Crystal record: Sr2VSbO6 (P4/mmm)

Sr2VSbO6 was modelled from Sr2VNbO6 (P4/mmm; itself made from SrVO3 by substitution) by replacing Nb by Sb.

GPAW relaxed the cell in PBE, with GPAW's PBE PAW data sets, plane waves to 800 eV, Gaussian smearing of 0.1 eV. That geometry also served for LAK (VASP). A copy was also relaxed with the machine-learned potential PET-OMat-S.

Computing times, on virtual CPUs of a shared server
Method | k-points | One run
PBE (GPAW) | 5×5×8 | 2.7 min on 8 CPUs
LAK (VASP) | 5×5×8 | not given
PET-OMat-S | n/a | under 1 s on 1 CPU
One run is the wall time to compute the 10-atom cell from scratch, at fixed geometry with those k-points, plus any analysis of its bands, orbitals and charges, which differs between methods.

A machine-learned potential finds that this structure, once disturbed, distorts and gains at least 22 meV per atom. The density of states is a broadened average over interpolated bands, and can be 20% or more from the value at the Fermi level itself. PBE often misses the gap of magnetic compounds like this one. The spins were started parallel, and another order may lie lower.

data_Sr2VSbO6
_symmetry_space_group_name_H-M 'P4/mmm'
_symmetry_Int_Tables_number 123
_cell_length_a 5.707
_cell_length_b 5.707
_cell_length_c 3.96
_cell_angle_alpha 90
_cell_angle_beta 90
_cell_angle_gamma 90
loop_
_atom_site_label
_atom_site_fract_x
_atom_site_fract_y
_atom_site_fract_z
O1 0.2447 0.2447 0.5
O2 0 0 0
O3 0.5 0.5 0
V1 0.5 0.5 0.5
Sr1 0 0.5 0
Sb1 0 0 0.5

Property | Method and value
Formation energy (eV/atom) | PBE gives −2.274
Spin moment per atom (μB) | PBE gives 0.20, LAK gives 0.20
Volume per atom (Å³) | PBE gives 12.90, PET-OMat-S gives 13.11
Bulk modulus (GPa) | PET-OMat-S gives 144
Density of states at E_F (states/eV per atom) | PBE gives 0.22, LAK gives 0.11

It has no band gap in PBE, and the states at the Fermi level are mainly V d.

At 0 K, PET-OMat-S finds it unstable, with imaginary vibration at the zone centre (down to 132i cm⁻¹).